Computed properties of NaAlH4 (Cmcm)

NaAlH4 was modelled from NaGaH4 (Cmcm) by replacing Ga by Al.

How was it computed?
Our DFT code relaxed the cell in r2SCAN, with our DFT code's soft PAW datasets, plane waves to 500 eV, Gaussian smearing of 0.02 eV. That geometry also served for the hybrid HSE06 (our DFT code). A copy was also relaxed with PBEsol (our DFT code).

Computing times, on virtual CPUs of a shared AMD EPYC server
Method | k-points | One run
r2SCAN (our DFT code) | 6×6×4 | 25 s on 1 CPU
PBEsol (our DFT code) | 6×6×4 | 18 s on 1 CPU
r2SCAN+D3(BJ) (our DFT code) | 6×6×4 | 9.6 s on 1 CPU
DD-RSH-CAM (VASP) | 3×3×2 | not given
HSE06 (our DFT code) | 4×4×3 | 32 s on 1 CPU
RPA@r2SCAN (VASP) | n/a | not given
One run is the wall time to compute the 12-atom cell from scratch, at fixed geometry with those k-points, plus any analysis of its bands, orbitals and charges, which differs between methods. One run of DD-RSH-CAM (VASP) leaves out the run for its permittivity. Semilocal runs correct the energies, forces and stresses of HSE06 (our DFT code) for a coarse k-mesh, and a single run's time leaves them out. The RPA's time for a cell covers about twenty starts of its program, on the primitive cell and several k-meshes, which count as one run.

The HSE06 k-mesh is coarse, which can put its gap about 0.05 eV off.

Where are the atoms?
The crystal is orthorhombic (Cmcm). Its primitive cell in POSCAR format:
NaAlH4
1.0
3.5118 -3.2005 0
3.5118 3.2005 0
0 0 6.9919
H Na Al
8 2 2
Direct
0.7994 0.2006 0.5659
0.2006 0.7994 0.4341
0.2006 0.7994 0.0659
0.7994 0.2006 0.9341
0.6906 0.6811 0.25
0.3094 0.3189 0.75
0.6811 0.6906 0.75
0.3189 0.3094 0.25
0.8624 0.1376 0.25
0.1376 0.8624 0.75
0.3537 0.6463 0.25
0.6463 0.3537 0.75

What is known of its stability?
At 0 K, r2SCAN finds no imaginary vibration at the zone centre. The RPA's numerical error is about 5 meV per atom in a crystal with a clear gap and 15 in one without, or at times three times that, so it doesn't resolve smaller differences. In RPA@r2SCAN (VASP), at the r2SCAN geometry, this crystal's formation energy from the elements is −0.231 eV/atom.

What does the calculation predict?
Property | Method and value
Band gap (eV) | r2SCAN gives 5.45, HSE06 gives 6.03, PBEsol gives 4.50
Formation energy (eV/atom) | r2SCAN gives −0.192, PBEsol gives −0.118
Volume per atom (Å³) | r2SCAN gives 13.10, PBEsol gives 12.78
Mean static permittivity | r2SCAN gives 6.3, PBEsol gives 6.8

In r2SCAN the gap is indirect; the valence edge is mainly H s. GAM in the program VASP disagrees on the formation energy, giving 0.079 eV/atom. The hybrid DD-RSH-CAM in the program VASP disagrees on the band gap, giving 8.02 eV.

What has been measured?
A sample of this composition has been made, with a cell that fits I41/a (quoted by Íñiguez et al., 2004).